Relaxed structures: TiN

Biaxial strain was applied to TiN in the (001) plane. Positive strain is tensile. The atoms and the rest of the lattice relaxed, so that the only stress is the imposed one.

TiN (Fm-3m), -1.5% biaxial strain in the (001) plane, relaxed in LDA (GPAW):
{"group": "I4/mmm", "cell": {"a": 2.909, "c": 4.202}, "sites": [["N", "2b", 0, 0, 0.5], ["Ti", "2a", 0, 0, 0]]}

TiN (Fm-3m), -3% biaxial strain in the (001) plane, relaxed in LDA (GPAW):
{"group": "I4/mmm", "cell": {"a": 2.865, "c": 4.228}, "sites": [["N", "2b", 0, 0, 0.5], ["Ti", "2a", 0, 0, 0]]}

TiN (Fm-3m), -4.5% biaxial strain in the (001) plane, relaxed in LDA (GPAW):
{"group": "I4/mmm", "cell": {"a": 2.821, "c": 4.257}, "sites": [["N", "2b", 0, 0, 0.5], ["Ti", "2a", 0, 0, 0]]}

TiN (Fm-3m), -4.5% biaxial strain in the (001) plane, other dimensions held, relaxed in LDA (GPAW):
{"group": "I4/mmm", "cell": {"a": 2.821, "c": 4.177}, "sites": [["N", "2b", 0, 0, 0.5], ["Ti", "2a", 0, 0, 0]]}
